Relaxed structures: CdZnO2

The amount of Sn in CdZnO2 was varied, by putting it in place of one Cd atom in cells of 28 and 16 atoms. In each cell the atoms and the lattice relaxed.

CdZnO2 (R3m), relaxed in r2SCAN (VASP):
{"group": "R3m", "cell": {"a": 3.373, "c": 17.078}, "sites": [["Cd", "3a", 0, 0, 0.5033], ["O", "3a", 0, 0, 0.114], ["O", "3a", 0, 0, 0.6322], ["Zn", "3a", 0, 0, 0.0005]]}

Sn substituting for Cd in CdZnO2 (R3m), 14.3% Sn, relaxed in r2SCAN (VASP):
{"group": "R3", "cell": {"a": 8.93, "c": 17.13}, "sites": [["Cd", "9b", 0.0499, 0.2378, 0.4485], ["Cd", "9b", 0.1434, 0.7162, 0.7823], ["O", "3a", 0, 0, 0.1705], ["O", "3a", 0, 0, 0.6552], ["O", "9b", 0.0428, 0.2214, 0.838], ["O", "9b", 0.0448, 0.2365, 0.3192], ["O", "9b", 0.1422, 0.7134, 0.6533], ["O", "9b", 0.1447, 0.718, 0.1716], ["Sn", "3a", 0, 0, 0.7828], ["Zn", "3a", 0, 0, 0.2844], ["Zn", "9b", 0.0466, 0.2368, 0.9543], ["Zn", "9b", 0.1416, 0.7162, 0.2852]]}

Sn substituting for Cd in CdZnO2 (R3m), 14.3% Sn, relaxed in PBEsol (VASP):
{"group": "R3", "cell": {"a": 8.915, "c": 17.057}, "sites": [["Cd", "9b", 0.0495, 0.2373, 0.4483], ["Cd", "9b", 0.1427, 0.7149, 0.7821], ["O", "3a", 0, 0, 0.1702], ["O", "3a", 0, 0, 0.6565], ["O", "9b", 0.0433, 0.2228, 0.8375], ["O", "9b", 0.0448, 0.2365, 0.3191], ["O", "9b", 0.1423, 0.7134, 0.6532], ["O", "9b", 0.1449, 0.7175, 0.1716], ["Sn", "3a", 0, 0, 0.7832], ["Zn", "3a", 0, 0, 0.2845], ["Zn", "9b", 0.0465, 0.2369, 0.9545], ["Zn", "9b", 0.1413, 0.7162, 0.2856]]}

Sn substituting for Cd in CdZnO2 (R3m), 25% Sn, relaxed in r2SCAN (VASP):
{"group": "R3m", "cell": {"a": 6.703, "c": 17.414}, "sites": [["Cd", "9b", 0.0007, 0.5003, 0.0026], ["O", "3a", 0, 0, 0.1474], ["O", "3a", 0, 0, 0.612], ["O", "9b", 0.0001, 0.5, 0.1298], ["O", "9b", 0.0213, 0.5106, 0.6136], ["Sn", "3a", 0, 0, 0.0052], ["Zn", "3a", 0, 0, 0.4999], ["Zn", "9b", 0.0026, 0.5013, 0.4991]]}

Sn substituting for Cd in CdZnO2 (R3m), 25% Sn, relaxed in PBEsol (VASP):
{"group": "R3m", "cell": {"a": 6.706, "c": 17.267}, "sites": [["Cd", "9b", 0.0003, 0.5001, 0.0036], ["O", "3a", 0, 0, 0.1396], ["O", "3a", 0, 0, 0.6134], ["O", "9b", 0.0005, 0.5003, 0.1312], ["O", "9b", 0.0174, 0.5087, 0.614], ["Sn", "3a", 0, 0, 0.0046], ["Zn", "3a", 0, 0, 0.5005], ["Zn", "9b", 0.0028, 0.5014, 0.4986]]}
